Computed properties of Ba2MgCrO6 (Fm-3m)

This crystal was derived from Sr2MgMoO6 (P-1) by replacing Mo by Cr, then replacing Sr by Ba.

How was it computed?
We optimised the atoms and lattice with plane-wave PBEsol in our DFT code, keeping the symmetry. We then ran PBEsol+U (VASP; U = 3.5 eV on Cr d) on the result. For comparison we relaxed it with the hybrid HSE06 (our DFT code) and the machine-learned potential PET-MAD-S 1.6.

Computing times, on virtual CPUs of a shared AMD EPYC server
Method | k-points | One run
PBEsol (our DFT code) | 8×8×8 | 30 s on 1 CPU
PBEsol+U (VASP) | 8×8×8 | not given
r2SCAN (our DFT code) | 8×8×8 | 26 s on 1 CPU
OFR2 (VASP) | 8×8×8 | not given
M06-SX (VASP) | 4×4×4 | not given
HSE06 (our DFT code) | 8×8×8 | 35 s on 8 CPUs
PET-MAD-S 1.6 | n/a | under 1 s on 1 CPU
One run is the wall time to compute the 10-atom cell from scratch, at fixed geometry with those k-points, plus any analysis of its bands, orbitals and charges, which differs between methods.

The properties listed below are for a state with no moment on Cr.

Where are the atoms?
The crystal is cubic (Fm-3m). Its primitive cell in POSCAR format:
Ba2MgCrO6
1.0
5.574 0 -0.0003
0 5.574 -0.0012
-2.7868 -2.7861 3.9422
O Mg Ba Cr
6 1 2 1
Direct
0.7335 0.2665 0
0.2665 0.7335 0
0.7335 0.7335 0.467
0.2665 0.2665 0.533
0.7335 0.7335 0
0.2665 0.2665 0
0 0 0
0.75 0.25 0.5
0.25 0.75 0.5
0.5 0.5 0

Mg has 6 O at 2.10 Å; Cr has 6 O at 1.84 Å.

What is known of its stability?
At 0 K, PBEsol finds no imaginary vibration at the zone centre.

What does the calculation predict?
Band gap (eV): PBEsol gives 0.53, HSE06 gives 1.69, PBEsol+U gives 0.63
Formation energy (eV/atom): PBEsol gives −2.481, HSE06 gives −2.232
Volume per atom (Å³): PBEsol gives 12.25, HSE06 gives 12.36, PET-MAD-S 1.6 gives 12.45
Bulk modulus (GPa): PBEsol gives 137, PET-MAD-S 1.6 gives 137
Harmonic-mean electron mass (m_e): PBEsol gives 0.989, HSE06 gives 1.100
Shear modulus (GPa): PBEsol gives 81, PET-MAD-S 1.6 gives 87

In PBEsol the gap is indirect; the valence edge is mainly O p; the conduction edge is mainly Cr d.